Sr2CaAu (Pnma)

The starting structure is a calculated one from the Alexandria database (agm005721553).

r2SCAN: meta-GGA DFT (our DFT code), gave the structure
HSE06: hybrid DFT (our DFT code), at the r2SCAN geometry
PBEsol: plane-wave DFT (our DFT code), relaxed for itself
PET-OMAD-S: machine-learned potential, relaxed for itself

Computing times, on virtual CPUs of a shared AMD EPYC server
Method | k-points | One run
r2SCAN (our DFT code) | 4×3×4 | 82 s on 2 CPUs
r2SCAN (VASP) | 4×3×4 | not given
PBEsol (our DFT code) | 4×3×4 | 89 s on 1 CPU
r2SCAN+SOC (our DFT code) | 4×3×4 | 72 s on 6 CPUs
v2-sregTM (VASP) | 4×3×4 | not given
HSE06 (our DFT code) | 4×3×4 | 1.8 min on 8 CPUs
HSE12s (our DFT code) | 4×3×4 | 2 min on 8 CPUs
PET-OMAD-S | n/a | under 1 s on 1 CPU
One run is the wall time to compute the 16-atom cell from scratch, at fixed geometry with those k-points, plus any analysis of its bands, orbitals and charges, which differs between methods.

HSE06 tends to make a metal's bands too wide and its moments too large, so a GGA is often nearer to measurement. The density of states is a broadened average over interpolated bands, and can be 20% or more from the value at the Fermi level itself. The k-mesh alone can make changes of about 3% in the density of states, so its trend here is hardly resolved.

Property | r2SCAN | HSE06 | PBEsol | PET-OMAD-S
Formation energy (eV/atom) | −0.466 | n/a | −0.429 | −0.425
Volume per atom (Å³) | 38.46 | n/a | 36.43 | 36.45
Bulk modulus (GPa) | n/a | n/a | 23 | 22
Density of states within 0.4 eV of E_F (states/eV per atom) | 0.88 | 0.73 | 0.93 | n/a
Shear modulus (GPa) | n/a | n/a | 10 | 11
Debye temperature from elasticity (K) | n/a | n/a | 148 | 150
Highest phonon at Γ (cm⁻¹) | n/a | n/a | 178 | 175

It has no band gap in r2SCAN. It has none in HSE06 or HSE12s either.

At 0 K, PBEsol finds no imaginary vibration at the zone centre.

data_Sr2CaAu
_symmetry_space_group_name_H-M 'Pnma'
_symmetry_Int_Tables_number 62
_cell_length_a 8.015
_cell_length_b 10.617
_cell_length_c 7.231
_cell_angle_alpha 90
_cell_angle_beta 90
_cell_angle_gamma 90
loop_
_atom_site_label
_atom_site_fract_x
_atom_site_fract_y
_atom_site_fract_z
Ca1 0.0456 0.25 0.6625
Sr1 0.173 0.069 0.1736
Au1 0.3731 0.25 0.4705